Relaxed structures: CsRbCa2Bi2

One point defect at a time was put into CsRbCa2Bi2: Rb vacancy; Cs-on-Rb antisite; Cs vacancy. The perfect cell has 24 atoms. Its lattice was held, and the atoms relaxed.

A neutral Cs-on-Rb antisite in CsRbCa2Bi2 (P4mm), 24-atom cell, relaxed in r2SCAN:
{"group": "I4mm", "cell": {"a": 10.991, "c": 17.652}, "sites": [["Bi", "2a", 0, 0, 0.1621], ["Bi", "2a", 0, 0, 0.6652], ["Bi", "4b", 0, 0.5, 0.1651], ["Bi", "8c", 0.2497, 0.2497, 0.972], ["Ca", "8d", 0, 0.25, 0.0677], ["Ca", "8d", 0, 0.2501, 0.5683], ["Cs", "2a", 0, 0, 0.3844], ["Cs", "8c", 0.2496, 0.2496, 0.7506], ["Rb", "2a", 0, 0, 0.889], ["Rb", "4b", 0, 0.5, 0.388]]}

A neutral Cs-on-Rb antisite in CsRbCa2Bi2 (P4mm), 24-atom cell, relaxed in PBEsol:
{"group": "I4mm", "cell": {"a": 10.86, "c": 17.399}, "sites": [["Bi", "2a", 0, 0, 0.1641], ["Bi", "2a", 0, 0, 0.6666], ["Bi", "4b", 0, 0.5, 0.1666], ["Bi", "8c", 0.2497, 0.2497, 0.9706], ["Ca", "8d", 0, 0.25, 0.0679], ["Ca", "8d", 0, 0.2501, 0.5683], ["Cs", "2a", 0, 0, 0.3855], ["Cs", "8c", 0.2496, 0.2496, 0.7498], ["Rb", "2a", 0, 0, 0.8892], ["Rb", "4b", 0, 0.5, 0.3883]]}
